Relaxed structures: Ti2Ag

A uniaxial stress strained Ti2Ag along [001]. Positive strain is tensile. The atoms and the rest of the lattice relaxed, so that the only stress is the imposed one.

Ti2Ag (I4/mmm), relaxed in TM (VASP):
{"group": "I4/mmm", "cell": {"a": 2.93, "c": 11.792}, "sites": [["Ag", "2a", 0, 0, 0], ["Ti", "4e", 0, 0, 0.3293]]}

Ti2Ag (I4/mmm), -0.5% uniaxial strain along [001], relaxed in r2SCAN (our DFT code):
{"group": "I4/mmm", "cell": {"a": 2.948, "c": 11.783}, "sites": [["Ag", "2a", 0, 0, 0], ["Ti", "4e", 0, 0, 0.3287]]}

Ti2Ag (I4/mmm), -0.5% uniaxial strain along [001], relaxed in PBEsol (our DFT code):
{"group": "I4/mmm", "cell": {"a": 2.907, "c": 11.782}, "sites": [["Ag", "2a", 0, 0, 0], ["Ti", "4e", 0, 0, 0.3287]]}

Ti2Ag (I4/mmm), -0.5% uniaxial strain along [001], relaxed in TM (VASP):
{"group": "I4/mmm", "cell": {"a": 2.937, "c": 11.728}, "sites": [["Ag", "2a", 0, 0, 0], ["Ti", "4e", 0, 0, 0.3294]]}

Ti2Ag (I4/mmm), -0.5% uniaxial strain along [001], relaxed in LAK (VASP):
{"group": "I4/mmm", "cell": {"a": 2.983, "c": 12.161}, "sites": [["Ag", "2a", 0, 0, 0], ["Ti", "4e", 0, 0, 0.3267]]}

Ti2Ag (I4/mmm), -0.5% uniaxial strain along [001], relaxed in HSE06 (our DFT code):
{"group": "I4/mmm", "cell": {"a": 2.946, "c": 11.829}, "sites": [["Ag", "2a", 0, 0, 0], ["Ti", "4e", 0, 0, 0.3272]]}

Ti2Ag (I4/mmm), -0.5% uniaxial strain along [001], relaxed in HSE12s (our DFT code):
{"group": "I4/mmm", "cell": {"a": 2.944, "c": 11.853}, "sites": [["Ag", "2a", 0, 0, 0], ["Ti", "4e", 0, 0, 0.3269]]}

Ti2Ag (I4/mmm), -1% uniaxial strain along [001], relaxed in r2SCAN (our DFT code):
{"group": "I4/mmm", "cell": {"a": 2.955, "c": 11.724}, "sites": [["Ag", "2a", 0, 0, 0], ["Ti", "4e", 0, 0, 0.3288]]}

Ti2Ag (I4/mmm), -1% uniaxial strain along [001], relaxed in PBEsol (our DFT code):
{"group": "I4/mmm", "cell": {"a": 2.914, "c": 11.723}, "sites": [["Ag", "2a", 0, 0, 0], ["Ti", "4e", 0, 0, 0.3288]]}

Ti2Ag (I4/mmm), -1% uniaxial strain along [001], relaxed in TM (VASP):
{"group": "I4/mmm", "cell": {"a": 2.943, "c": 11.669}, "sites": [["Ag", "2a", 0, 0, 0], ["Ti", "4e", 0, 0, 0.3295]]}

Ti2Ag (I4/mmm), -1% uniaxial strain along [001], relaxed in LAK (VASP):
{"group": "I4/mmm", "cell": {"a": 2.989, "c": 12.1}, "sites": [["Ag", "2a", 0, 0, 0], ["Ti", "4e", 0, 0, 0.3269]]}

Ti2Ag (I4/mmm), -1% uniaxial strain along [001], relaxed in HSE06 (our DFT code):
{"group": "I4/mmm", "cell": {"a": 2.952, "c": 11.77}, "sites": [["Ag", "2a", 0, 0, 0], ["Ti", "4e", 0, 0, 0.3274]]}

Ti2Ag (I4/mmm), -1% uniaxial strain along [001], relaxed in HSE12s (our DFT code):
{"group": "I4/mmm", "cell": {"a": 2.95, "c": 11.794}, "sites": [["Ag", "2a", 0, 0, 0], ["Ti", "4e", 0, 0, 0.3271]]}

Ti2Ag (I4/mmm), -1.5% uniaxial strain along [001], relaxed in AM05 (VASP):
{"group": "I4/mmm", "cell": {"a": 2.916, "c": 11.703}, "sites": [["Ag", "2a", 0, 0, 0], ["Ti", "4e", 0, 0, 0.3289]]}

Ti2Ag (I4/mmm), -1.5% uniaxial strain along [001], relaxed in TM (VASP):
{"group": "I4/mmm", "cell": {"a": 2.95, "c": 11.611}, "sites": [["Ag", "2a", 0, 0, 0], ["Ti", "4e", 0, 0, 0.3296]]}

Ti2Ag (I4/mmm), -1.5% uniaxial strain along [001], relaxed in LAK (VASP):
{"group": "I4/mmm", "cell": {"a": 2.994, "c": 12.039}, "sites": [["Ag", "2a", 0, 0, 0], ["Ti", "4e", 0, 0, 0.3272]]}

Ti2Ag (I4/mmm), -1.5% uniaxial strain along [001], relaxed in HSE12s (our DFT code):
{"group": "I4/mmm", "cell": {"a": 2.956, "c": 11.734}, "sites": [["Ag", "2a", 0, 0, 0], ["Ti", "4e", 0, 0, 0.3273]]}

Ti2Ag (I4/mmm), -1.5% uniaxial strain along [001], relaxed in WC (SIESTA):
{"group": "I4/mmm", "cell": {"a": 2.931, "c": 11.642}, "sites": [["Ag", "2a", 0, 0, 0], ["Ti", "4e", 0, 0, 0.3287]]}

Ti2Ag (I4/mmm), -1.5% uniaxial strain along [001], other dimensions held, relaxed in r2SCAN (our DFT code):
{"group": "I4/mmm", "cell": {"a": 2.942, "c": 11.664}, "sites": [["Ag", "2a", 0, 0, 0], ["Ti", "4e", 0, 0, 0.329]]}

Ti2Ag (I4/mmm), -1.5% uniaxial strain along [001], other dimensions held, relaxed in PBEsol (our DFT code):
{"group": "I4/mmm", "cell": {"a": 2.9, "c": 11.664}, "sites": [["Ag", "2a", 0, 0, 0], ["Ti", "4e", 0, 0, 0.3289]]}

Ti2Ag (I4/mmm), -1.5% uniaxial strain along [001], other dimensions held, relaxed in TM (VASP):
{"group": "I4/mmm", "cell": {"a": 2.93, "c": 11.611}, "sites": [["Ag", "2a", 0, 0, 0], ["Ti", "4e", 0, 0, 0.3296]]}

Ti2Ag (I4/mmm), -1.5% uniaxial strain along [001], other dimensions held, relaxed in LAK (VASP):
{"group": "I4/mmm", "cell": {"a": 2.978, "c": 12.039}, "sites": [["Ag", "2a", 0, 0, 0], ["Ti", "4e", 0, 0, 0.3272]]}

Ti2Ag (I4/mmm), -1.5% uniaxial strain along [001], other dimensions held, relaxed in HSE06 (our DFT code):
{"group": "I4/mmm", "cell": {"a": 2.939, "c": 11.71}, "sites": [["Ag", "2a", 0, 0, 0], ["Ti", "4e", 0, 0, 0.3277]]}

Ti2Ag (I4/mmm), -1.5% uniaxial strain along [001], other dimensions held, relaxed in HSE12s (our DFT code):
{"group": "I4/mmm", "cell": {"a": 2.938, "c": 11.734}, "sites": [["Ag", "2a", 0, 0, 0], ["Ti", "4e", 0, 0, 0.3273]]}
